Relaxed structures: Fe5Co2Pd2Ni

The amount of Mn in Fe5Co2Pd2Ni was varied, by putting it in place of one Fe atom (next to 4 Co, 4 Fe and 4 Pd) in cells of 20 and 10 atoms. In each cell the atoms and the lattice relaxed.

Fe5Co2Pd2Ni (P4/mmm), spin-polarized, relaxed in r2SCAN:
{"group": "P4/mmm", "cell": {"a": 2.727, "c": 16.614}, "sites": [["Co", "2h", 0.5, 0.5, 0.0888], ["Fe", "1a", 0, 0, 0], ["Fe", "2g", 0, 0, 0.1796], ["Fe", "2g", 0, 0, 0.4025], ["Ni", "1d", 0.5, 0.5, 0.5], ["Pd", "2h", 0.5, 0.5, 0.2899]]}

Fe5Co2Pd2Ni (P4/mmm), spin-polarized, relaxed in HSE06:
{"group": "P4/mmm", "cell": {"a": 2.799, "c": 16.382}, "sites": [["Co", "2h", 0.5, 0.5, 0.0912], ["Fe", "1a", 0, 0, 0], ["Fe", "2g", 0, 0, 0.18], ["Fe", "2g", 0, 0, 0.401], ["Ni", "1d", 0.5, 0.5, 0.5], ["Pd", "2h", 0.5, 0.5, 0.288]]}

Mn substituting for Fe (next to 4 Co, 4 Fe and 4 Pd) in Fe5Co2Pd2Ni (P4/mmm), 10% Mn, spin-polarized, relaxed in r2SCAN:
20
Lattice="-2.7399 2.7399 0 -2.7399 -2.7399 0 2.7399 0 16.5868" pbc="T T T"
Fe -2.74 0 0.01
Fe 0 0 0.028
Co -1.37 -1.37 1.496
Co -1.37 1.37 1.496
Fe -2.74 0 2.98
Fe 0 0 2.98
Pd -1.37 -1.37 4.801
Pd -1.37 1.37 4.801
Fe -2.74 0 6.669
Fe 0 0 6.668
Ni -1.37 -1.37 8.278
Ni -1.37 1.37 8.278
Fe -2.74 0 9.886
Fe 0 0 9.894
Pd -1.37 -1.37 11.743
Pd -1.37 1.37 11.743
Mn 0 0 13.559
Fe -2.74 0 13.663
Co -1.37 -1.37 15.154
Co -1.37 1.37 15.154

Mn substituting for Fe (next to 4 Co, 4 Fe and 4 Pd) in Fe5Co2Pd2Ni (P4/mmm), 10% Mn, spin-polarized, relaxed in PBEsol:
20
Lattice="-2.676 2.676 0 -2.676 -2.676 0 2.676 0 16.6866" pbc="T T T"
Fe -2.676 0 0.005
Fe 0 0 0.02
Co -1.338 -1.338 1.481
Co -1.338 1.338 1.481
Fe -2.676 0 3.017
Fe 0 0 3.019
Pd -1.338 -1.338 4.868
Pd -1.338 1.338 4.868
Fe -2.676 0 6.725
Fe 0 0 6.725
Ni -1.338 -1.338 8.333
Ni -1.338 1.338 8.333
Fe -2.676 0 9.939
Fe 0 0 9.943
Pd -1.338 -1.338 11.793
Pd -1.338 1.338 11.793
Mn 0 0 13.643
Fe -2.676 0 13.706
Co -1.338 -1.338 15.243
Co -1.338 1.338 15.243

Mn substituting for Fe (next to 4 Co, 4 Fe and 4 Pd) in Fe5Co2Pd2Ni (P4/mmm), 20% Mn, spin-polarized, relaxed in r2SCAN:
10
Lattice="2.7599 0 0 0 2.7599 0 0 0 16.4307" pbc="T T T"
Fe 0 0 0.02
Co 1.38 1.38 1.498
Fe 0 0 2.952
Pd 1.38 1.38 4.757
Fe 0 0 6.6
Ni 1.38 1.38 8.183
Fe 0 0 9.792
Pd 1.38 1.38 11.61
Mn 0 0 13.472
Co 1.38 1.38 15.055

Mn substituting for Fe (next to 4 Co, 4 Fe and 4 Pd) in Fe5Co2Pd2Ni (P4/mmm), 20% Mn, spin-polarized, relaxed in PBEsol:
10
Lattice="2.69 0 0 0 2.69 0 0 0 16.609" pbc="T T T"
Fe 0 0 0.025
Co 1.345 1.345 1.491
Fe 0 0 2.999
Pd 1.345 1.345 4.84
Fe 0 0 6.69
Ni 1.345 1.345 8.283
Fe 0 0 9.881
Pd 1.345 1.345 11.722
Mn 0 0 13.611
Co 1.345 1.345 15.199

Mn substituting for Fe (next to 4 Co, 4 Fe and 4 Pd) in Fe5Co2Pd2Ni (P4/mmm), 20% Mn, spin-polarized, relaxed in HSE06 (doubtful: it relaxed to a cell whose proportions differ from the given one's by over 8%):
10
Lattice="2.9014 0 0 0 2.9014 0 0 0 15.7425" pbc="T T T"
Co 1.451 1.451 1.483
Fe 0 0 2.86
Pd 1.451 1.451 4.484
Fe 0 0 6.326
Ni 1.451 1.451 8.067
Fe 0 0 9.391
Pd 1.451 1.451 11.027
Mn 0 0 12.826
Co 1.451 1.451 14.389
Fe 0 0 15.731
